Relaxed structures: Sc2InN3

In Sc2InN3 at 3 GPa, every In atom was replaced by Al or Ga. Each began in the structure of Sc2InN3, and the atoms and the lattice relaxed at 3 GPa within its symmetry.

Sc2AlN3 (P-3m1), at 3 GPa, relaxed in PBE (VASP):
{"group": "P-3m1", "cell": {"a": 3.091, "c": 7.519}, "sites": [["Al", "1a", 0, 0, 0], ["N", "1b", 0, 0, 0.5], ["N", "2d", "1/3", "2/3", 0.1498], ["Sc", "2d", "1/3", "2/3", 0.6753]]}

Sc2GaN3 (P-3m1), at 3 GPa, relaxed in PBE (VASP):
{"group": "P-3m1", "cell": {"a": 3.146, "c": 7.55}, "sites": [["Ga", "1a", 0, 0, 0], ["N", "1b", 0, 0, 0.5], ["N", "2d", "1/3", "2/3", 0.1577], ["Sc", "2d", "1/3", "2/3", 0.6734]]}
